Relaxed structures: TiNb2MoN4

One point defect at a time was put into TiNb2MoN4: Nb-on-Ti antisite; Mo vacancy; H interstitial. The perfect cell has 32 atoms. Its lattice was held, and the atoms relaxed.

A neutral Nb-on-Ti antisite in TiNb2MoN4 (P2/m), 32-atom cell, relaxed in PBEsol (VASP):
{"group": "C2/m", "cell": {"a": 9.925, "b": 11.531, "c": 7.531, "beta": 131.15}, "sites": [["Mo", "4h", 0, 0.1255, 0.5], ["Mo", "4h", 0, 0.3741, 0.5], ["N", "4i", 0.0415, 0, 0.7462], ["N", "4i", 0.0427, 0.5, 0.7519], ["N", "8j", 0.0425, 0.2504, 0.7521], ["N", "8j", 0.2037, 0.3749, 0.2427], ["N", "8j", 0.2071, 0.1262, 0.248], ["Nb", "2a", 0, 0, 0], ["Nb", "4f", 0.25, 0.25, 0.5], ["Nb", "4i", 0.2477, 0.5, 0.4954], ["Nb", "8j", 0.2497, 0.1249, 0], ["Ti", "2b", 0, 0.5, 0], ["Ti", "4g", 0, 0.25, 0]]}

A neutral Mo vacancy in TiNb2MoN4 (P2/m), 32-atom cell, relaxed in PBEsol (VASP):
{"group": "C2/m", "cell": {"a": 9.925, "b": 11.531, "c": 7.531, "beta": 131.15}, "sites": [["Mo", "2d", 0, 0.5, 0.5], ["Mo", "4h", 0, 0.2549, 0.5], ["N", "4i", 0.1902, 0.5, 0.2366], ["N", "4i", 0.2041, 0, 0.2398], ["N", "8j", 0.0388, 0.1317, 0.7516], ["N", "8j", 0.0461, 0.3771, 0.7576], ["N", "8j", 0.2057, 0.2496, 0.2451], ["Nb", "4e", 0.25, 0.25, 0], ["Nb", "4i", 0.2355, 0, 0.9731], ["Nb", "8j", 0.2489, 0.1257, 0.4997], ["Ti", "4g", 0, 0.1256, 0], ["Ti", "4g", 0, 0.378, 0]]}

A neutral H interstitial in TiNb2MoN4 (P2/m), 32-atom cell, relaxed in PBEsol (VASP):
33
Lattice="-4.9593 0 5.6677 4.9654 0 5.6732 4.9624 5.7654 0.0028" pbc="T T T"
N 0.822 1.438 1.336
N 3.323 2.873 1.383
Mo 2.475 1.443 2.819
Nb 0.023 2.859 2.812
Mo 2.486 4.311 2.809
Nb 4.99 5.754 2.794
N 1.665 2.881 4.246
N 4.148 4.311 4.174
N 1.665 5.741 4.246
N 6.626 5.76 4.239
N -0.808 1.424 4.251
N 4.154 1.432 4.254
Ti -0.007 2.865 5.636
Ti 4.967 2.867 5.629
Nb 2.513 4.311 5.64
Nb 7.46 4.311 5.649
Ti 4.967 5.755 5.629
Nb -2.457 1.424 5.651
Nb 2.505 1.432 5.653
H 4.178 4.311 6.306
N 0.825 1.418 7.007
N 0.827 4.311 6.997
N -1.665 0.03 7.102
N 3.297 2.826 7.105
N 5.82 4.311 7.058
N 8.288 5.749 7.056
Mo 2.478 1.413 8.49
Nb 0.031 2.867 8.462
Mo 2.469 4.311 8.48
Nb 4.988 5.762 8.485
N 1.667 2.861 9.907
N 4.15 4.311 9.929
Ti 4.959 5.756 11.309
